Relaxed structures: InAlS3

Biaxial strain was applied to InAlS3 in the (0001) plane. Positive strain is tensile. Indices refer to the conventional cell of the ordered crystal (R3c). The atoms and the rest of the lattice relaxed, so that the only stress is the imposed one.

InAlS3 (R3c), relaxed in WC (GPAW):
{"group": "R3c", "cell": {"a": 6.301, "c": 16.823}, "sites": [["Al", "6a", 0, 0, 0.3488], ["In", "6a", 0, 0, 0.1405], ["S", "18b", 0.0498, 0.3506, 0.9202]]}

InAlS3 (R3c), -1% biaxial strain in the (0001) plane, relaxed in PBEsol (VASP):
{"group": "R3c", "cell": {"a": 6.234, "c": 16.942}, "sites": [["Al", "6a", 0, 0, 0.1521], ["In", "6a", 0, 0, 0.3589], ["S", "18b", 0.0161, 0.3834, 0.413]]}

InAlS3 (R3c), -1% biaxial strain in the (0001) plane, relaxed in WC (GPAW):
{"group": "R3c", "cell": {"a": 6.238, "c": 16.953}, "sites": [["Al", "6a", 0, 0, 0.1518], ["In", "6a", 0, 0, 0.3589], ["S", "18b", 0.0164, 0.3832, 0.4131]]}

InAlS3 (R3c), +1% biaxial strain in the (0001) plane, relaxed in PBEsol (VASP):
{"group": "R3c", "cell": {"a": 6.36, "c": 16.688}, "sites": [["Al", "6a", 0, 0, 0.1509], ["In", "6a", 0, 0, 0.36], ["S", "18b", 0.0177, 0.3832, 0.413]]}

InAlS3 (R3c), +1% biaxial strain in the (0001) plane, relaxed in WC (GPAW):
{"group": "R3c", "cell": {"a": 6.364, "c": 16.696}, "sites": [["Al", "6a", 0, 0, 0.3493], ["In", "6a", 0, 0, 0.14], ["S", "18b", 0.0497, 0.3513, 0.9202]]}

InAlS3 (R3c), +2% biaxial strain in the (0001) plane, relaxed in PBEsol (VASP):
{"group": "R3c", "cell": {"a": 6.423, "c": 16.564}, "sites": [["Al", "6a", 0, 0, 0.3495], ["In", "6a", 0, 0, 0.1396], ["S", "18b", 0.0497, 0.3516, 0.9203]]}

InAlS3 (R3c), +2% biaxial strain in the (0001) plane, relaxed in WC (GPAW):
{"group": "R3c", "cell": {"a": 6.428, "c": 16.57}, "sites": [["Al", "6a", 0, 0, 0.3498], ["In", "6a", 0, 0, 0.1396], ["S", "18b", 0.0495, 0.3519, 0.9202]]}

InAlS3 (R3c), +2% biaxial strain in the (0001) plane, other dimensions held, relaxed in PBEsol (VASP):
{"group": "R3c", "cell": {"a": 6.423, "c": 16.814}, "sites": [["Al", "6a", 0, 0, 0.3493], ["In", "6a", 0, 0, 0.1407], ["S", "18b", 0.0495, 0.3519, 0.92]]}

InAlS3 (R3c), +2% biaxial strain in the (0001) plane, other dimensions held, relaxed in WC (GPAW):
{"group": "R3c", "cell": {"a": 6.428, "c": 16.823}, "sites": [["Al", "6a", 0, 0, 0.3496], ["In", "6a", 0, 0, 0.1407], ["S", "18b", 0.0492, 0.3521, 0.9199]]}
